Computed properties of Tl2Pb2FeO6 (I4/mmm)

Tl2Pb2FeO6 was derived from Tl2Ba2CuO6 (I4/mmm) by replacing Ba by Pb, then replacing Cu by Fe.

Method
Our DFT code relaxed the cell in PBE, with our DFT code's soft PAW datasets, plane waves to 420 eV, Gaussian smearing of 0.1 eV. That geometry also served for PBE+rVV10L+U (VASP; U = 3 eV on Cr d, U = 4 eV on Fe d, U = 4 eV on Cu d). A copy was also relaxed with the machine-learned potential PET-OMat-S.

Computing times, on virtual CPUs of a shared Intel Xeon (Granite Rapids) server
Method | k-points | One run
PBE (our DFT code) | 9×9×9 | 2.3 min on 4 CPUs
PBE+rVV10L+U (VASP) | 9×9×9 | not given
r2SCAN (our DFT code) | 9×9×9 | 4.3 min on 2 CPUs
PET-OMat-S | n/a | under 1 s on 1 CPU
One run is the wall time to compute the 11-atom cell from scratch, at fixed geometry with those k-points, plus any analysis of its bands, orbitals and charges, which differs between methods.

A machine-learned potential finds that this structure, once disturbed, distorts and gains at least 56 meV per atom. PBE often misses the gap of magnetic compounds like this one. The density of states is a broadened average over interpolated bands, and can be 20% or more from the value at the Fermi level itself. Bulk Tl2Pb2FeO6 was computed with parallel spins. At its relaxed geometry under PBE, the lower of two antiparallel starts ends within 15 meV per magnetic atom, so the true order is left open.

Properties
Property | PBE | PBE+rVV10L+U | PET-OMat-S
Formation energy (eV/atom) | −0.830 | n/a | n/a
Spin moment per atom (μB) | 0.32 | 0.35 | n/a
Volume per atom (Å³) | 15.28 | n/a | 15.52
Density of states within 0.4 eV of E_F (states/eV per atom) | 0.39 | 0.34 | n/a

It has no band gap in PBE.

Stability
At 0 K, PET-OMat-S finds it unstable, with imaginary vibration at the zone centre (down to 207i cm⁻¹).

Structure
The crystal is tetragonal (I4/mmm). Its primitive cell in extended XYZ format, in Å:
11
Lattice="-2.6805 0 2.6805 -2.6805 0 -2.6805 0 -11.6942 2.6805" pbc="T T T"
O -2.68 -4.573 2.68
O -2.68 -7.121 0
O -2.68 -1.925 0
O -2.68 -9.77 2.68
O -1.34 0 1.34
O -1.34 0 -1.34
Fe -2.68 0 0
Pb -2.68 -1.958 2.68
Pb -2.68 -9.736 0
Tl -2.68 -7.059 2.68
Tl -2.68 -4.636 0